Mg2Cd2Zn2Te5Se (C2)

Mg2Cd2Zn2Te5Se was derived from MgCdZnSe3 (Imm2; itself made from ZnSe by substitution) by replacing 83.3% of the Se by Te in an ordered pattern.

Method
Structure relaxed by r2SCAN in a DFT program. Relaxed separately: the hybrid HSE06 and PBEsol.

Computing times, on virtual CPUs of a shared AMD EPYC server
Method | k-points | One run
r2SCAN | 4×4×4 | 3 min on 1 CPU
PBEsol | 4×4×4 | 98 s on 1 CPU
RS-DDH | 3×3×3 | 1.7 min on 2 CPUs
HSE06 | 3×3×3 | 1.9 min on 2 CPUs
One run is the wall time to compute the 12-atom cell from scratch, at fixed geometry with those k-points, plus any analysis of its bands, orbitals and charges, which differs between methods. One run of RS-DDH leaves out the run for its permittivity. Semilocal runs correct the energies, forces and stresses of HSE06 for a coarse k-mesh, and a single run's time leaves them out.

Spin-orbit coupling is left out of the properties listed below, though the crystal holds Te. The HSE06 k-mesh is coarse, which can put its gap about 0.05 eV off.

Properties
Property | r2SCAN | HSE06 | PBEsol
Band gap (eV) | 1.67 | 2.02 | 1.11
Formation energy (eV/atom) | −0.762 | −0.782 | −0.567
Volume per atom (Å³) | 31.23 | 31.42 | 30.56
Mean static permittivity | 9.5 | n/a | n/a
Bulk modulus (GPa) | n/a | 43 | 44
Harmonic-mean electron mass (m_e) | 0.138 | 0.137 | 0.102

In r2SCAN the gap is direct in this ordered cell; the valence edge is mainly Te p; the conduction edge is mainly Zn s, Te s and Cd s.

Stability
At 0 K, r2SCAN finds no imaginary vibration at the zone centre. Its r2SCAN energy of mixing from MgCdZnSe3 and MgCdZnTe3 in the Imm2 structure is +4 meV/atom.

Structure
data_Mg2Cd2Zn2Te5Se
_symmetry_space_group_name_H-M 'C2'
_symmetry_Int_Tables_number 5
_cell_length_a 6.286
_cell_length_b 18.978
_cell_length_c 6.284
_cell_angle_alpha 90
_cell_angle_beta 90.14
_cell_angle_gamma 90
loop_
_atom_site_label
_atom_site_fract_x
_atom_site_fract_y
_atom_site_fract_z
Mg1 0.2633 0.0744 0.7341
Zn1 0.2426 0.4216 0.74
Te1 0 0.661 0
Te2 0 0.1632 0.5
Te3 0 0.9956 0
Se1 0 0.4932 0.5
Te4 0 0.3455 0
Te5 0 0.8435 0.5
Cd1 0.2497 0.253 0.244